Tetragonal CoAg2SnSe4 from first principles

This crystal was built from MgAg2SnSe4 (I-4) by replacing Mg by Co.

Method
PBEsol: plane-wave DFT (our DFT code), gave the structure
PET-OMat-S: machine-learned potential, relaxed for itself
r2SCAN: meta-GGA DFT (VASP), relaxed for itself
TASK: meta-GGA DFT (VASP), at the PBEsol geometry

Computing times, on virtual CPUs of a shared AMD EPYC server
Method | k-points | One run
PBEsol (our DFT code) | 9×9×9 | 3.4 min on 2 CPUs
r2SCAN (VASP) | 9×9×9 | not given
TASK (VASP) | 9×9×9 | not given
HSE06 (our DFT code) | 9×9×9 | 5.3 min on 16 CPUs
PET-OMat-S | n/a | under 1 s on 1 CPU
One run is the wall time to compute the 8-atom cell from scratch, at fixed geometry with those k-points, plus any analysis of its bands, orbitals and charges, which differs between methods.

TASK is a meta-GGA for band gaps, whose exchange depends strongly on the kinetic energy density, with LDA correlation. The density of states is a broadened average over interpolated bands, and can be 20% or more from the value at the Fermi level itself. Bulk CoAg2SnSe4 was computed with parallel spins. At its relaxed geometry under PBEsol, the lower of two antiparallel starts ends about 70 meV per magnetic atom lower, so the moment, gap and stability given are not the ground state's.

Structure
data_CoAg2SnSe4
_symmetry_space_group_name_H-M 'I-4'
_symmetry_Int_Tables_number 82
_cell_length_a 5.891
_cell_length_b 5.891
_cell_length_c 11.415
_cell_angle_alpha 90
_cell_angle_beta 90
_cell_angle_gamma 90
loop_
_atom_site_label
_atom_site_fract_x
_atom_site_fract_y
_atom_site_fract_z
Co1 0 0 0.5
Se1 0.231 0.2295 0.3854
Ag1 0 0 0
Ag2 0.5 0 0.25
Sn1 0 0.5 0.25

Stability
At 0 K, PET-OMat-S finds no imaginary vibration in a supercell of 64 atoms.

Properties
Property | PBEsol | PET-OMat-S | r2SCAN | TASK
Band gap (eV) | 0.00 | n/a | 0.36 | 0.59
Formation energy (eV/atom) | −0.139 | −0.208 | −0.318 | n/a
Spin moment per atom (μB) | 0.35 | n/a | 0.37 | 0.38
Volume per atom (Å³) | 24.76 | 26.45 | 25.87 | n/a
Bulk modulus (GPa) | n/a | 54 | n/a | n/a
Density of states at E_F (states/eV per atom) | 0.39 | n/a | n/a | n/a

It has no band gap in PBEsol, and the states at the Fermi level are mainly Co d and Se p.